Relaxed structures: Sc3PdAg3O8

One point defect at a time was put into Sc3PdAg3O8: O vacancy (next to 1 Ag, 1 Pd and 2 Sc); Ag vacancy (site 2 of 2); Sc-on-Ag antisite (site 2 of 2). The perfect cell has 30 atoms. Its lattice was held, and the atoms relaxed.

A neutral O vacancy (next to 1 Ag, 1 Pd and 2 Sc) in Sc3PdAg3O8 (C2/m), 30-atom cell, relaxed in r2SCAN:
29
Lattice="0 -6.2853 0 -5.4743 3.1427 0.03 -2.4905 0 -12.3827" pbc="T T T"
Ag -5.157 -4.677 -12.303
Ag -7.889 3.085 -12.336
O -5.447 -1.559 -10.53
O -2.518 -0.286 -10.239
O -5.237 1.377 -10.184
O -2.626 -3.511 -10.031
Sc -4.401 -0.343 -9.429
Sc -6.955 -1.868 -9.322
Sc -7.118 1.24 -9.129
Pd -4.355 -3.476 -9.046
O -3.486 -1.793 -8.162
O -6.086 -0.325 -8.166
O -6.2 -3.424 -8.063
Ag -3.861 -1.495 -6.16
Ag -5.287 2.3 -6.176
Ag -6.661 -0.212 -6.14
O -4.361 -1.326 -4.162
O -1.677 0.194 -4.155
O -4.409 1.756 -4.24
O -1.675 -3.009 -4.15
Sc -3.487 -3.003 -3.161
Sc -0.738 -1.405 -3.154
Pd -3.484 0.209 -3.173
Sc -0.737 -4.547 -3.062
O -2.623 -1.319 -2.169
O -5.269 -2.991 -2.054
O -5.227 0.192 -2.129
O -2.61 -4.577 -2.048
Ag -2.846 -1.399 -0.152

A neutral O vacancy (next to 1 Ag, 1 Pd and 2 Sc) in Sc3PdAg3O8 (C2/m), 30-atom cell, relaxed in PBEsol:
29
Lattice="0 -6.2585 0 -5.4626 3.1293 -0.0603 -2.6892 0 -12.335" pbc="T T T"
Ag -8.059 3.074 -12.373
Ag -5.366 -4.67 -12.302
O -5.554 -1.547 -10.563
O -2.621 -0.307 -10.21
O -5.367 1.378 -10.204
O -2.754 -3.525 -9.961
Sc -4.52 -0.334 -9.46
Sc -7.056 -1.883 -9.362
Sc -7.247 1.212 -9.156
Pd -4.509 -3.459 -9.048
O -3.651 -1.792 -8.164
O -6.202 -0.338 -8.21
O -6.344 -3.423 -8.082
Ag -3.987 -1.516 -6.182
Ag -6.72 -0.194 -6.204
Ag -5.396 2.296 -6.21
O -4.458 1.769 -4.307
O -4.401 -1.31 -4.203
O -1.715 0.209 -4.153
O -1.723 -2.996 -4.149
Sc -3.546 -2.991 -3.203
Sc -0.801 -1.391 -3.153
Pd -3.542 0.226 -3.217
Sc -0.799 -4.521 -3.039
O -2.703 -1.302 -2.209
O -5.296 0.204 -2.208
O -2.686 -4.548 -2.066
O -5.334 -2.977 -2.117
Ag -2.834 -1.381 -0.21

A neutral O vacancy (next to 1 Ag, 1 Pd and 2 Sc) in Sc3PdAg3O8 (C2/m), 30-atom cell, relaxed in r2SCAN+D3(BJ):
29
Lattice="0 -6.2602 0 -5.4432 3.1301 0.1386 -2.23 0 -12.2499" pbc="T T T"
Ag -4.871 -4.65 -12.113
Ag -7.611 3.063 -12.099
O -5.295 -1.561 -10.346
O -2.375 -0.286 -10.128
O -2.481 -3.482 -9.952
O -5.063 1.371 -10.013
Sc -4.23 -0.348 -9.264
Sc -6.785 -1.852 -9.122
Pd -4.166 -3.46 -8.899
Sc -6.922 1.241 -8.941
O -3.282 -1.787 -8.026
O -5.894 -0.325 -7.982
O -5.994 -3.405 -7.887
Ag -3.698 -1.478 -6.034
Ag -6.526 -0.223 -5.971
Ag -5.085 2.258 -6.048
O -1.595 -2.994 -4.097
O -4.266 -1.316 -4.051
O -1.601 0.195 -4.108
O -4.299 1.742 -4.119
Sc -3.373 -2.983 -3.063
Sc -0.643 -1.397 -3.126
Pd -3.37 0.208 -3.075
Sc -0.641 -4.525 -3.025
O -2.488 -1.312 -2.087
O -2.482 -4.555 -1.973
O -5.085 0.193 -1.99
O -5.131 -2.978 -1.932
Ag -2.825 -1.404 -0.087

A neutral Ag vacancy (site 2 of 2) in Sc3PdAg3O8 (C2/m), 30-atom cell, spin-polarized, relaxed in r2SCAN:
29
Lattice="0 -6.2853 0 -5.4743 3.1427 0.03 -2.4905 0 -12.3827" pbc="T T T"
O -5.554 -1.868 -10.263
O -2.848 -0.213 -10.345
O -5.534 1.417 -10.332
O -2.905 -3.379 -10.242
Sc -4.673 -0.259 -9.356
Sc -1.896 -4.945 -9.267
Sc -1.93 -1.801 -9.315
Pd -4.675 -3.368 -9.249
O -3.794 -4.918 -8.216
O -6.443 -3.393 -8.246
O -3.783 -1.836 -8.227
O -6.452 -0.197 -8.218
Ag -1.245 -3.143 -6.191
Ag -3.982 -1.571 -6.176
Ag -3.982 1.571 -6.176
O -1.513 -2.946 -4.135
O -4.182 -1.307 -4.126
O -1.522 0.25 -4.107
O -4.171 1.775 -4.137
Pd -3.29 0.225 -3.104
Sc -6.068 1.802 -3.086
Sc -3.292 -2.884 -2.996
Sc -6.035 -1.342 -3.037
O -2.411 -1.275 -2.09
O -5.06 0.237 -2.111
O -2.43 -4.56 -2.02
O -5.116 -2.929 -2.008
Ag 0 0 0
Ag -2.737 1.571 0.015

A neutral Ag vacancy (site 2 of 2) in Sc3PdAg3O8 (C2/m), 30-atom cell, spin-polarized, relaxed in PBEsol:
29
Lattice="0 -6.2585 0 -5.4626 3.1293 -0.0603 -2.6892 0 -12.335" pbc="T T T"
O -5.606 -1.775 -10.283
O -2.918 -0.142 -10.308
O -5.6 1.487 -10.342
O -2.971 -3.277 -10.209
Sc -4.751 -0.179 -9.355
Pd -4.751 -3.273 -9.26
Sc -7.437 -1.714 -9.316
Sc -7.474 1.417 -9.314
O -6.528 -3.29 -8.296
O -6.543 -0.123 -8.261
O -3.889 -4.812 -8.22
O -3.884 -1.754 -8.224
Ag -1.345 -3.129 -6.167
Ag -4.076 -1.565 -6.198
Ag -4.076 1.565 -6.198
O -4.267 -1.375 -4.171
O -4.263 1.683 -4.176
O -1.609 -3.007 -4.134
O -1.624 0.16 -4.099
Sc -0.677 -4.547 -3.081
Sc -0.715 -1.416 -3.079
Pd -3.401 0.144 -3.136
Sc -3.4 -2.951 -3.04
O -5.18 0.148 -2.186
O -2.552 -4.616 -2.053
O -5.234 -2.987 -2.087
O -2.546 -1.355 -2.112
Ag 0 0 0
Ag -2.731 1.565 -0.03

A neutral Ag vacancy (site 2 of 2) in Sc3PdAg3O8 (C2/m), 30-atom cell, spin-polarized, relaxed in r2SCAN+D3(BJ):
29
Lattice="0 -6.2602 0 -5.4432 3.1301 0.1386 -2.23 0 -12.2499" pbc="T T T"
O -2.692 -0.248 -10.233
O -5.367 1.375 -10.17
O -2.752 -3.41 -10.139
O -5.394 -1.903 -10.104
Sc -1.73 -4.965 -9.155
Sc -1.764 -1.834 -9.229
Sc -4.492 -0.299 -9.219
Pd -4.494 -3.393 -9.099
O -3.601 -4.937 -8.081
O -3.584 -1.866 -8.096
O -6.229 -3.422 -8.047
O -6.236 -0.234 -8.033
Ag -1.115 -3.13 -6.125
Ag -3.837 -1.565 -6.056
Ag -3.837 1.565 -6.056
O -1.437 -2.896 -4.078
O -1.444 0.291 -4.064
O -4.089 -1.264 -4.015
O -4.072 1.807 -4.03
Pd -3.18 0.263 -3.012
Sc -5.943 1.835 -2.956
Sc -3.182 -2.832 -2.892
Sc -5.909 -1.296 -2.883
O -2.279 -1.227 -2.007
O -4.921 0.28 -1.973
O -2.306 -4.505 -1.942
O -4.981 -2.882 -1.878
Ag 0 0 0
Ag -2.722 1.565 0.069

A neutral Sc-on-Ag antisite (site 2 of 2) in Sc3PdAg3O8 (C2/m), 30-atom cell, relaxed in r2SCAN:
30
Lattice="0 -6.2853 0 -5.4743 3.1427 0.03 -2.4905 0 -12.3827" pbc="T T T"
Ag -3.286 -1.05 -12.232
O -5.881 -1.445 -10.673
O -3.123 -2.973 -10.406
O -3.097 0.101 -10.383
O -5.784 1.754 -10.427
Sc -2.184 -4.586 -9.427
Pd -4.917 -2.985 -9.422
Sc -4.92 0.091 -9.42
Sc -2.146 -1.431 -9.277
O -6.659 -2.973 -8.391
O -4.058 -4.519 -8.346
O -4.04 -1.472 -8.303
O -6.688 0.095 -8.307
Ag -4.147 -4.459 -6.231
Ag -3.951 -1.498 -6.175
Ag -6.623 0.064 -6.152
O -4.125 1.846 -4.151
O -3.833 -1.599 -4.067
O -1.068 -3.168 -4.01
O -1.126 -0.172 -3.87
Sc -2.922 -3.225 -3.104
Sc -5.704 -1.691 -3.051
Pd -2.932 -0.101 -2.981
Sc -5.637 1.487 -2.865
O -2.059 -4.838 -2.004
O -4.619 -3.019 -1.717
O -4.659 -0.207 -1.745
O -1.976 -2.042 -1.418
Sc -3.7 -1.585 -0.56
Ag -2.556 -4.686 0.003

A neutral Sc-on-Ag antisite (site 2 of 2) in Sc3PdAg3O8 (C2/m), 30-atom cell, relaxed in PBEsol:
30
Lattice="0 -6.2585 0 -5.4626 3.1293 -0.0603 -2.6892 0 -12.335" pbc="T T T"
Ag -3.588 -1.025 -12.173
O -6.046 -1.454 -10.681
O -3.278 -2.977 -10.371
O -3.245 0.079 -10.364
O -5.931 1.729 -10.442
Sc -2.357 -4.585 -9.376
Pd -5.085 -2.985 -9.426
Sc -5.086 0.062 -9.438
Sc -2.314 -1.445 -9.241
O -6.841 -2.979 -8.432
O -4.243 -4.517 -8.343
O -4.218 -1.482 -8.297
O -6.853 0.076 -8.34
Ag -4.233 -4.437 -6.26
Ag -4.041 -1.496 -6.204
Ag -6.689 0.068 -6.217
O -4.128 -4.403 -4.209
O -3.836 -1.568 -4.125
O -1.068 -3.135 -4.011
O -1.136 -0.159 -3.849
Sc -2.938 -3.192 -3.163
Sc -5.708 -1.668 -3.126
Pd -2.956 -0.092 -3.011
Sc -5.646 1.494 -2.92
O -2.103 -4.805 -2.029
O -4.616 -2.975 -1.8
O -4.683 -0.191 -1.819
O -1.966 -2.014 -1.436
Sc -3.713 -1.559 -0.63
Ag -2.58 -4.692 -0.046

A neutral Sc-on-Ag antisite (site 2 of 2) in Sc3PdAg3O8 (C2/m), 30-atom cell, relaxed in r2SCAN+D3(BJ):
30
Lattice="0 -6.2602 0 -5.4432 3.1301 0.1386 -2.23 0 -12.2499" pbc="T T T"
Ag -2.95 -1.004 -12.119
O -5.642 -1.42 -10.498
O -2.909 -2.935 -10.293
O -2.879 0.13 -10.259
O -5.566 1.773 -10.262
Sc -1.958 -4.539 -9.326
Pd -4.676 -2.947 -9.27
Sc -4.678 0.12 -9.267
Sc -1.917 -1.397 -9.168
O -3.801 -4.477 -8.21
O -6.383 -2.933 -8.188
O -3.787 -1.44 -8.168
O -6.418 0.119 -8.118
Ag -4.001 -4.45 -6.107
Ag -3.807 -1.488 -6.054
Ag -6.474 0.065 -5.976
O -1.057 -3.179 -3.961
O -3.801 -1.62 -3.958
O -4.095 1.807 -4.034
O -1.121 -0.198 -3.845
Sc -2.879 -3.239 -3.005
Sc -5.652 -1.713 -2.931
Pd -2.89 -0.125 -2.895
Sc -5.582 1.459 -2.724
O -1.991 -4.847 -1.935
O -4.573 -3.048 -1.6
O -4.595 -0.226 -1.629
O -1.934 -2.067 -1.358
Sc -3.64 -1.599 -0.459
Ag -2.518 -4.666 0.064
